Relaxed structures: Y9In3N2

In Y9In3N2, one N atom in 4 was replaced by O, P or Cl. All runs used one cell of 28 atoms, in which the atoms and the lattice relaxed.

Y9In3N2 (P-3m1), relaxed in r2SCAN:
{"group": "P-3m1", "cell": {"a": 6.841, "c": 8.396}, "sites": [["In", "1a", 0, 0, 0], ["In", "2d", "1/3", "2/3", 0.3341], ["N", "2d", "1/3", "2/3", 0.8358], ["Y", "3e", 0, 0.5, 0], ["Y", "6i", 0.1706, 0.3412, 0.6719]]}

Y9In3N2 (P-3m1), relaxed in PBEsol:
{"group": "P-3m1", "cell": {"a": 6.761, "c": 8.287}, "sites": [["In", "1a", 0, 0, 0], ["In", "2d", "1/3", "2/3", 0.6665], ["N", "2d", "1/3", "2/3", 0.1658], ["Y", "3e", 0, 0.5, 0], ["Y", "6i", 0.1704, 0.3407, 0.3286]]}

Y9In3N2 (P-3m1), relaxed in HSE06:
{"group": "P-3m1", "cell": {"a": 6.835, "c": 8.396}, "sites": [["In", "1a", 0, 0, 0], ["In", "2d", "1/3", "2/3", 0.334], ["N", "2d", "1/3", "2/3", 0.8357], ["Y", "3e", 0, 0.5, 0], ["Y", "6i", 0.1711, 0.3422, 0.6725]]}

Y9In3N2 (P-3m1), relaxed in HISS:
{"group": "P-3m1", "cell": {"a": 6.834, "c": 8.402}, "sites": [["In", "1a", 0, 0, 0], ["In", "2d", "1/3", "2/3", 0.6655], ["N", "2d", "1/3", "2/3", 0.1631], ["Y", "3e", 0, 0.5, 0], ["Y", "6i", 0.171, 0.3419, 0.3275]]}

O substituting for N in Y9In3N2 (P-3m1), 1 in 4, relaxed in r2SCAN:
28
Lattice="6.8319 0 0 -3.4159 5.9166 0 0 0 16.7797" pbc="T T T"
In 0 0 0.008
O 0 3.944 1.327
Y 0 2 2.77
In 3.416 1.972 2.795
Y -1.684 4.917 2.77
Y 1.684 4.917 2.77
Y 1.746 1.008 5.63
Y 5.086 1.008 5.63
In 0 3.944 5.578
Y 3.416 3.9 5.63
N 3.416 1.972 7.013
In 0 0 8.392
Y 3.416 0 8.388
Y -1.708 2.958 8.388
Y 1.708 2.958 8.388
N 0 3.944 9.769
Y 0 2.017 11.146
Y -1.669 4.908 11.146
Y 1.669 4.908 11.146
In 3.416 1.972 11.197
Y 1.747 1.008 14.031
Y 5.085 1.008 14.031
In 0 3.944 13.983
Y 3.416 3.9 14.031
N 3.416 1.972 15.424
Y 3.416 0.017 16.772
Y 1.723 2.95 16.772
Y 5.109 2.95 16.772

O substituting for N in Y9In3N2 (P-3m1), 1 in 4, relaxed in PBEsol:
28
Lattice="6.7508 0 0 -3.3754 5.8464 0 0 0 16.5606" pbc="T T T"
In 0 0 0.009
O 0 3.898 1.33
Y 0 1.976 2.736
Y -1.664 4.858 2.736
Y 1.664 4.858 2.736
In 3.375 1.949 2.754
In 0 3.898 5.508
Y 1.723 0.995 5.554
Y 5.028 0.995 5.554
Y 3.375 3.857 5.554
N 3.375 1.949 6.908
In 0 0 8.282
Y 3.375 0 8.277
Y -1.688 2.923 8.277
Y 1.688 2.923 8.277
N 0 3.898 9.653
In 3.375 1.949 11.045
Y 0 1.991 11.003
Y -1.651 4.851 11.003
Y 1.651 4.851 11.003
Y 1.724 0.995 13.844
Y 5.027 0.995 13.844
In 0 3.898 13.806
Y 3.375 3.856 13.844
N 3.375 1.949 15.211
Y 3.375 0.015 16.554
Y 1.7 2.916 16.554
Y 5.05 2.916 16.554

O substituting for N in Y9In3N2 (P-3m1), 1 in 4, relaxed in HSE06:
28
Lattice="6.8256 0 0 -3.4128 5.9111 0 0 0 16.7822" pbc="T T T"
In 0 0 0.008
O 0 3.941 1.323
Y 0 2.003 2.767
In 3.413 1.97 2.793
Y -1.678 4.91 2.767
Y 1.678 4.91 2.767
Y 1.749 1.01 5.636
Y 5.076 1.01 5.636
In 0 3.941 5.583
Y 3.413 3.891 5.636
N 3.413 1.97 7.014
In 0 0 8.395
Y 3.413 0.001 8.39
Y 1.707 2.955 8.39
Y 5.119 2.955 8.39
N 0 3.941 9.773
Y 0 2.022 11.143
Y -1.662 4.9 11.143
Y 1.662 4.9 11.143
In 3.413 1.97 11.196
Y 1.75 1.01 14.038
Y 5.075 1.01 14.038
In 0 3.941 13.985
Y 3.413 3.89 14.038
N 3.413 1.97 15.425
Y 3.413 0.018 16.772
Y 1.722 2.947 16.772
Y 5.104 2.947 16.772

P substituting for N in Y9In3N2 (P-3m1), 1 in 4, relaxed in r2SCAN:
28
Lattice="6.9328 0 0 -3.4664 6.0039 0 0 0 17.0656" pbc="T T T"
P 0 4.003 1.403
In 3.466 2.001 2.891
Y 0 1.948 2.973
Y -1.779 5.03 2.973
Y 1.779 5.03 2.973
Y 1.778 1.027 5.835
Y 5.155 1.027 5.835
In 0 4.003 5.768
Y 3.466 3.951 5.835
N 3.466 2.001 7.186
In 0 0 8.565
Y 3.466 0 8.567
Y -1.733 3.002 8.567
Y 1.733 3.002 8.567
N 0 4.003 9.938
Y 0 2.054 11.303
Y -1.687 4.977 11.303
Y 1.687 4.977 11.303
In 3.466 2.001 11.353
In 0 4.003 14.146
Y 1.774 1.024 14.168
Y 5.159 1.024 14.168
Y 3.466 3.955 14.168
N 3.466 2.001 15.483
Y 3.466 0.089 16.918
Y 1.81 2.958 16.918
Y 5.123 2.958 16.918
In 0 0 17.029

P substituting for N in Y9In3N2 (P-3m1), 1 in 4, relaxed in PBEsol:
28
Lattice="6.8498 0 0 -3.4249 5.9321 0 0 0 16.8358" pbc="T T T"
P 0 3.955 1.394
In 3.425 1.977 2.838
Y 0 1.919 2.939
Y -1.763 4.973 2.939
Y 1.763 4.973 2.939
In 0 3.955 5.688
Y 1.756 1.014 5.753
Y 5.094 1.014 5.753
Y 3.425 3.905 5.753
N 3.425 1.977 7.078
In 0 0 8.451
Y 3.425 0 8.451
Y -1.713 2.966 8.451
Y 1.713 2.966 8.451
N 0 3.955 9.816
Y 0 2.027 11.154
In 3.425 1.977 11.196
Y -1.67 4.919 11.154
Y 1.67 4.919 11.154
Y 1.749 1.01 13.971
Y 5.101 1.01 13.971
Y 3.425 3.912 13.971
In 0 3.955 13.965
N 3.425 1.977 15.263
Y 3.425 0.09 16.691
Y 1.791 2.921 16.691
Y 5.059 2.921 16.691
In 0 0 16.808

P substituting for N in Y9In3N2 (P-3m1), 1 in 4, relaxed in HSE06:
28
Lattice="6.9259 0 0 -3.4629 5.998 0 0 0 17.0717" pbc="T T T"
P 0 3.999 1.395
In 3.463 1.999 2.89
Y 0 1.954 2.969
Y -1.77 5.021 2.969
Y 1.77 5.021 2.969
Y 1.781 1.028 5.841
Y 5.145 1.028 5.841
Y 3.463 3.942 5.841
In 0 3.999 5.775
N 3.463 1.999 7.186
In 0 0 8.568
Y 3.463 0 8.572
Y -1.731 2.999 8.572
Y 1.731 2.999 8.572
N 0 3.999 9.944
Y 0 2.059 11.303
Y -1.68 4.968 11.303
Y 1.68 4.968 11.303
In 3.463 1.999 11.355
Y 1.777 1.026 14.181
Y 5.149 1.026 14.181
Y 3.463 3.946 14.181
In 0 3.999 14.15
N 3.463 1.999 15.486
Y 3.463 0.086 16.921
Y 1.806 2.956 16.921
Y 5.12 2.956 16.921
In 0 0 17.038

Cl substituting for N in Y9In3N2 (P-3m1), 1 in 4, relaxed in r2SCAN:
28
Lattice="6.9027 0 0 -3.4513 5.9779 0 0 0 17.004" pbc="T T T"
Cl 0 3.985 1.375
In 3.451 1.993 2.838
Y 0 1.933 2.956
Y -1.777 5.011 2.956
Y 1.777 5.011 2.956
In 0 3.985 5.73
Y 1.765 1.019 5.786
Y 5.138 1.019 5.786
Y 3.451 3.94 5.786
N 3.451 1.993 7.151
In 0 0 8.53
Y 3.451 0 8.527
Y -1.726 2.989 8.527
Y 1.726 2.989 8.527
N 0 3.985 9.902
Y 0 2.042 11.27
In 3.451 1.993 11.324
Y -1.683 4.957 11.27
Y 1.683 4.957 11.27
Y 1.763 1.018 14.137
Y 5.14 1.018 14.137
Y 3.451 3.942 14.137
In 0 3.985 14.124
N 3.451 1.993 15.467
Y 3.451 0.106 16.87
Y 1.817 2.936 16.87
Y 5.085 2.936 16.87
In 0 0 16.987

Cl substituting for N in Y9In3N2 (P-3m1), 1 in 4, relaxed in PBEsol:
28
Lattice="6.8195 0 0 -3.4097 5.9058 0 0 0 16.7708" pbc="T T T"
Cl 0 3.937 1.37
In 3.41 1.969 2.792
Y 0 1.909 2.914
Y -1.757 4.951 2.914
Y 1.757 4.951 2.914
In 0 3.937 5.648
Y 1.743 1.006 5.704
Y 5.077 1.006 5.704
Y 3.41 3.894 5.704
N 3.41 1.969 7.04
In 0 0 8.414
Y 3.41 0 8.408
Y -1.705 2.953 8.408
Y 1.705 2.953 8.408
N 0 3.937 9.777
Y 0 2.014 11.118
Y -1.665 4.899 11.118
Y 1.665 4.899 11.118
In 3.41 1.969 11.164
Y 1.738 1.003 13.94
Y 5.081 1.003 13.94
In 0 3.937 13.938
Y 3.41 3.899 13.94
N 3.41 1.969 15.249
Y 3.41 0.098 16.643
Y 1.79 2.904 16.643
Y 5.03 2.904 16.643
In 0 0 16.761

Cl substituting for N in Y9In3N2 (P-3m1), 1 in 4, relaxed in HSE06:
28
Lattice="6.8942 0 0 -3.4471 5.9706 0 0 0 17.0106" pbc="T T T"
Cl 0 3.98 1.362
In 3.447 1.99 2.828
Y 0 1.944 2.95
Y -1.763 4.998 2.95
Y 1.763 4.998 2.95
In 0 3.98 5.744
Y 1.766 1.02 5.791
Y 5.128 1.02 5.791
Y 3.447 3.931 5.791
N 3.447 1.99 7.152
In 0 0 8.534
Y 3.447 0 8.531
Y -1.723 2.985 8.531
Y 1.723 2.985 8.531
N 0 3.98 9.909
Y 0 2.045 11.271
In 3.447 1.99 11.327
Y -1.676 4.948 11.271
Y 1.676 4.948 11.271
In 0 3.98 14.13
Y 1.767 1.02 14.151
Y 5.127 1.02 14.151
Y 3.447 3.93 14.151
N 3.447 1.99 15.471
Y 3.447 0.107 16.882
Y 1.816 2.932 16.882
Y 5.078 2.932 16.882
In 0 0 16.987

Cl substituting for N in Y9In3N2 (P-3m1), 1 in 4, relaxed in HISS:
28
Lattice="6.897 0 0 -3.4485 5.973 0 0 0 17.016" pbc="T T T"
Cl 0 3.982 1.359
In 3.448 1.991 2.832
Y 0 1.944 2.947
Y -1.765 5.001 2.947
Y 1.765 5.001 2.947
In 0 3.982 5.741
Y 1.765 1.019 5.79
Y 5.132 1.019 5.79
Y 3.448 3.935 5.79
N 3.448 1.991 7.161
In 0 0 8.537
Y 3.448 0 8.532
Y -1.724 2.987 8.532
Y 1.724 2.987 8.532
N 0 3.982 9.902
Y 0 2.044 11.277
In 3.448 1.991 11.333
Y -1.678 4.951 11.277
Y 1.678 4.951 11.277
In 0 3.982 14.131
Y 1.767 1.02 14.16
Y 5.13 1.02 14.16
Y 3.448 3.933 14.16
N 3.448 1.991 15.479
Y 3.448 0.108 16.891
Y 1.818 2.932 16.891
Y 5.079 2.932 16.891
In 0 0 16.989
